Tetragonal BaMg4Pb2Si from first principles

This crystal was modelled from BaMg4Ge2Si (P4/mmm) by replacing Ge by Pb.

Method
Our DFT code relaxed the cell in r2SCAN, with our DFT code's soft PAW datasets, plane waves to 500 eV, Gaussian smearing of 0.1 eV. That geometry also served for all-electron LDA (VWN)+SOC (FLEUR). A copy was also relaxed with the hybrid HSE06 (our DFT code) and PBEsol (our DFT code).

Computing times, on virtual CPUs of a shared AMD EPYC server
Method | k-points | One run
r2SCAN (our DFT code) | 8×8×4 | 55 s on 1 CPU
r2SCAN (VASP) | 8×8×4 | not given
PBEsol (our DFT code) | 8×8×4 | 37 s on 1 CPU
LDA (VWN)+SOC (FLEUR) | 8×8×4 | not given
SCAN+rVV10 (VASP) | 8×8×4 | not given
r2SCAN+SOC (our DFT code) | 8×8×4 | 57 s on 2 CPUs
HSE06 (our DFT code) | 7×7×3 | 39 s on 4 CPUs
HSE12 (our DFT code) | 7×7×3 | 40 s on 4 CPUs
One run is the wall time to compute the 8-atom cell from scratch, at fixed geometry with those k-points, plus any analysis of its bands, orbitals and charges, which differs between methods.

HSE06 tends to make a metal's bands too wide and its moments too large, so a GGA is often nearer to measurement. The density of states is a broadened average over interpolated bands, and can be 20% or more from the value at the Fermi level itself.

Structure
The crystal is tetragonal (P4/mmm). Its primitive cell in fractional coordinates:
a, b, c = 4.774, 4.774, 9.526 Å; α, β, γ = 90°, 90°, 90°
Mg 0 0.5 0.336
Mg 0 0.5 0.664
Mg 0.5 0 0.336
Mg 0.5 0 0.664
Si 0 0 0.5
Pb 0.5 0.5 0.1603
Pb 0.5 0.5 0.8397
Ba 0 0 0

Properties
Property | r2SCAN | HSE06 | PBEsol | LDA (VWN)+SOC
Formation energy (eV/atom) | −0.340 | −0.308 | −0.269 | n/a
Volume per atom (Å³) | 27.14 | 27.08 | 26.67 | n/a
Bulk modulus (GPa) | n/a | 42 | 42 | n/a
Density of states at E_F (states/eV per atom) | 0.24 | 0.20 | 0.35 | 0.35
Shear modulus (GPa) | n/a | 26 | 23 | n/a
Debye temperature from elasticity (K) | n/a | 248 | 231 | n/a
Highest phonon at Γ (cm⁻¹) | 272 | 267 | 256 | n/a

It has no band gap in r2SCAN. It has none in HSE06 or HSE12 either.

Stability
At 0 K, r2SCAN finds no imaginary vibration at the zone centre.